Relaxed structures: MgZn3STe3

In MgZn3STe3, a fraction x of the Zn atoms was replaced by Hg. Every composition used one cell of 8 atoms with 3 of these sites, and the atoms and the lattice relaxed.

MgZn3STe3 (Pm), relaxed in SOGGA (VASP):
{"group": "Pm", "cell": {"a": 7.245, "b": 4.193, "c": 7.352, "beta": 108.94}, "sites": [["Mg", "1b", 0.7327, 0.5, 0.7074], ["S", "1b", 0.6201, 0.5, 0.355], ["Te", "1a", 0.1275, 0, 0.3831], ["Te", "1a", 0.6257, 0, 0.8868], ["Te", "1b", 0.1293, 0.5, 0.8867], ["Zn", "1a", 0.252, 0, 0.757], ["Zn", "1a", 0.7381, 0, 0.2619], ["Zn", "1b", 0.2746, 0.5, 0.2621]]}

MgZn3STe3 (Pm), relaxed in TPSSh (VASP):
{"group": "Pm", "cell": {"a": 7.335, "b": 4.243, "c": 7.411, "beta": 109.1}, "sites": [["Mg", "1b", 0.7339, 0.5, 0.7103], ["S", "1b", 0.6208, 0.5, 0.3595], ["Te", "1a", 0.1271, 0, 0.3816], ["Te", "1a", 0.6254, 0, 0.8851], ["Te", "1b", 0.129, 0.5, 0.8844], ["Zn", "1a", 0.2524, 0, 0.7566], ["Zn", "1a", 0.7382, 0, 0.2614], ["Zn", "1b", 0.2734, 0.5, 0.261]]}

MgZn2HgSTe3 (Pm), relaxed in SOGGA (VASP):
{"group": "Pm", "cell": {"a": 7.407, "b": 4.302, "c": 7.417, "beta": 108.54}, "sites": [["Hg", "1a", 0.747, 0, 0.2586], ["Mg", "1b", 0.7368, 0.5, 0.7096], ["S", "1b", 0.6066, 0.5, 0.3643], ["Te", "1a", 0.1436, 0, 0.3891], ["Te", "1a", 0.6142, 0, 0.8652], ["Te", "1b", 0.1295, 0.5, 0.8883], ["Zn", "1a", 0.2479, 0, 0.7611], ["Zn", "1b", 0.2745, 0.5, 0.2639]]}

MgZn2HgSTe3 (Pm), relaxed in TPSSh (VASP):
{"group": "Pm", "cell": {"a": 7.504, "b": 4.362, "c": 7.512, "beta": 108.87}, "sites": [["Hg", "1a", 0.2574, 0, 0.7477], ["Mg", "1b", 0.713, 0.5, 0.7362], ["S", "1b", 0.3698, 0.5, 0.6082], ["Te", "1a", 0.387, 0, 0.1438], ["Te", "1a", 0.8642, 0, 0.6133], ["Te", "1b", 0.8858, 0.5, 0.1286], ["Zn", "1a", 0.7595, 0, 0.2469], ["Zn", "1b", 0.2634, 0.5, 0.2753]]}

MgZn2HgSTe3 (Pm), relaxed in HSE06 (VASP):
{"group": "Pm", "cell": {"a": 7.516, "b": 4.358, "c": 7.519, "beta": 109.06}, "sites": [["Hg", "1a", 0.7452, 0, 0.2579], ["Mg", "1b", 0.7366, 0.5, 0.7148], ["S", "1b", 0.6099, 0.5, 0.3711], ["Te", "1a", 0.1418, 0, 0.3852], ["Te", "1a", 0.6145, 0, 0.8655], ["Te", "1b", 0.1288, 0.5, 0.8848], ["Zn", "1a", 0.2471, 0, 0.7578], ["Zn", "1b", 0.2759, 0.5, 0.263]]}

MgZnHg2STe3 (Pm), relaxed in HSE06 (VASP):
{"group": "Pm", "cell": {"a": 7.556, "b": 4.465, "c": 7.64, "beta": 108.29}, "sites": [["Hg", "1a", 0.2403, 0, 0.763], ["Hg", "1a", 0.7508, 0, 0.25], ["Mg", "1b", 0.7307, 0.5, 0.7091], ["S", "1b", 0.6134, 0.5, 0.3687], ["Te", "1a", 0.1431, 0, 0.3762], ["Te", "1a", 0.6277, 0, 0.8656], ["Te", "1b", 0.1133, 0.5, 0.9008], ["Zn", "1b", 0.2807, 0.5, 0.2666]]}

MgHg3STe3 (Pm), relaxed in HSE06 (VASP):
{"group": "Pm", "cell": {"a": 7.727, "b": 4.534, "c": 7.792, "beta": 108.87}, "sites": [["Hg", "1a", 0.2514, 0, 0.7714], ["Hg", "1a", 0.7497, 0, 0.253], ["Hg", "1b", 0.2722, 0.5, 0.2624], ["Mg", "1b", 0.7266, 0.5, 0.7062], ["S", "1b", 0.6285, 0.5, 0.3714], ["Te", "1a", 0.1329, 0, 0.3874], ["Te", "1a", 0.6311, 0, 0.868], ["Te", "1b", 0.1076, 0.5, 0.8803]]}
